Relaxed structures: TaWMo2N4

A uniaxial stress strained TaWMo2N4 along [0001]. Positive strain is tensile. The atoms and the rest of the lattice relaxed, so that the only stress is the imposed one.

TaWMo2N4 (P3m1), unstable to distortion according to a learned potential, relaxed in PBEsol (VASP):
{"group": "P3m1", "cell": {"a": 2.85, "c": 22.866}, "sites": [["Mo", "1a", 0, 0, 0.2538], ["Mo", "1a", 0, 0, 0.3764], ["Mo", "1a", 0, 0, 0.4989], ["Mo", "1a", 0, 0, 0.8726], ["N", "1b", "1/3", "2/3", 0.1909], ["N", "1b", "1/3", "2/3", 0.438], ["N", "1b", "1/3", "2/3", 0.686], ["N", "1b", "1/3", "2/3", 0.9351], ["N", "1c", "2/3", "1/3", 0.0631], ["N", "1c", "2/3", "1/3", 0.3147], ["N", "1c", "2/3", "1/3", 0.562], ["N", "1c", "2/3", "1/3", 0.8104], ["Ta", "1a", 0, 0, 0.1276], ["Ta", "1a", 0, 0, 0.9986], ["W", "1a", 0, 0, 0.6232], ["W", "1a", 0, 0, 0.7488]]}

TaWMo2N4 (P3m1), -1% uniaxial strain along [0001], relaxed in PBEsol (VASP):
{"group": "P3m1", "cell": {"a": 2.857, "c": 22.638}, "sites": [["Mo", "1a", 0, 0, 0.2539], ["Mo", "1a", 0, 0, 0.3764], ["Mo", "1a", 0, 0, 0.4989], ["Mo", "1a", 0, 0, 0.8725], ["N", "1b", "1/3", "2/3", 0.1909], ["N", "1b", "1/3", "2/3", 0.4381], ["N", "1b", "1/3", "2/3", 0.686], ["N", "1b", "1/3", "2/3", 0.9351], ["N", "1c", "2/3", "1/3", 0.0631], ["N", "1c", "2/3", "1/3", 0.3147], ["N", "1c", "2/3", "1/3", 0.562], ["N", "1c", "2/3", "1/3", 0.8104], ["Ta", "1a", 0, 0, 0.1277], ["Ta", "1a", 0, 0, 0.9985], ["W", "1a", 0, 0, 0.6232], ["W", "1a", 0, 0, 0.7488]]}

TaWMo2N4 (P3m1), -0.5% uniaxial strain along [0001], relaxed in PBEsol (VASP):
{"group": "P3m1", "cell": {"a": 2.853, "c": 22.752}, "sites": [["Mo", "1a", 0, 0, 0.2538], ["Mo", "1a", 0, 0, 0.3764], ["Mo", "1a", 0, 0, 0.4989], ["Mo", "1a", 0, 0, 0.8726], ["N", "1b", "1/3", "2/3", 0.1909], ["N", "1b", "1/3", "2/3", 0.4381], ["N", "1b", "1/3", "2/3", 0.686], ["N", "1b", "1/3", "2/3", 0.9351], ["N", "1c", "2/3", "1/3", 0.0631], ["N", "1c", "2/3", "1/3", 0.3147], ["N", "1c", "2/3", "1/3", 0.562], ["N", "1c", "2/3", "1/3", 0.8104], ["Ta", "1a", 0, 0, 0.1277], ["Ta", "1a", 0, 0, 0.9985], ["W", "1a", 0, 0, 0.6232], ["W", "1a", 0, 0, 0.7488]]}

TaWMo2N4 (P3m1), +0.5% uniaxial strain along [0001], relaxed in PBEsol (VASP):
{"group": "P3m1", "cell": {"a": 2.846, "c": 22.981}, "sites": [["Mo", "1a", 0, 0, 0.2537], ["Mo", "1a", 0, 0, 0.3763], ["Mo", "1a", 0, 0, 0.4989], ["Mo", "1a", 0, 0, 0.8727], ["N", "1b", "1/3", "2/3", 0.1909], ["N", "1b", "1/3", "2/3", 0.438], ["N", "1b", "1/3", "2/3", 0.686], ["N", "1b", "1/3", "2/3", 0.9351], ["N", "1c", "2/3", "1/3", 0.0631], ["N", "1c", "2/3", "1/3", 0.3147], ["N", "1c", "2/3", "1/3", 0.562], ["N", "1c", "2/3", "1/3", 0.8104], ["Ta", "1a", 0, 0, 0.1276], ["Ta", "1a", 0, 0, 0.9986], ["W", "1a", 0, 0, 0.6232], ["W", "1a", 0, 0, 0.7488]]}

TaWMo2N4 (P3m1), +1% uniaxial strain along [0001], relaxed in PBEsol (VASP):
{"group": "P3m1", "cell": {"a": 2.843, "c": 23.095}, "sites": [["Mo", "1a", 0, 0, 0.2537], ["Mo", "1a", 0, 0, 0.3763], ["Mo", "1a", 0, 0, 0.4988], ["Mo", "1a", 0, 0, 0.8728], ["N", "1b", "1/3", "2/3", 0.1909], ["N", "1b", "1/3", "2/3", 0.438], ["N", "1b", "1/3", "2/3", 0.686], ["N", "1b", "1/3", "2/3", 0.9351], ["N", "1c", "2/3", "1/3", 0.0631], ["N", "1c", "2/3", "1/3", 0.3146], ["N", "1c", "2/3", "1/3", 0.562], ["N", "1c", "2/3", "1/3", 0.8104], ["Ta", "1a", 0, 0, 0.1276], ["Ta", "1a", 0, 0, 0.9987], ["W", "1a", 0, 0, 0.6232], ["W", "1a", 0, 0, 0.7488]]}

TaWMo2N4 (P3m1), +1% uniaxial strain along [0001], other dimensions held, relaxed in PBEsol (VASP):
{"group": "P3m1", "cell": {"a": 2.85, "c": 23.095}, "sites": [["Mo", "1a", 0, 0, 0.2537], ["Mo", "1a", 0, 0, 0.3763], ["Mo", "1a", 0, 0, 0.4989], ["Mo", "1a", 0, 0, 0.8727], ["N", "1b", "1/3", "2/3", 0.1908], ["N", "1b", "1/3", "2/3", 0.4381], ["N", "1b", "1/3", "2/3", 0.686], ["N", "1b", "1/3", "2/3", 0.9351], ["N", "1c", "2/3", "1/3", 0.0631], ["N", "1c", "2/3", "1/3", 0.3146], ["N", "1c", "2/3", "1/3", 0.5621], ["N", "1c", "2/3", "1/3", 0.8104], ["Ta", "1a", 0, 0, 0.1276], ["Ta", "1a", 0, 0, 0.9987], ["W", "1a", 0, 0, 0.6232], ["W", "1a", 0, 0, 0.7488]]}
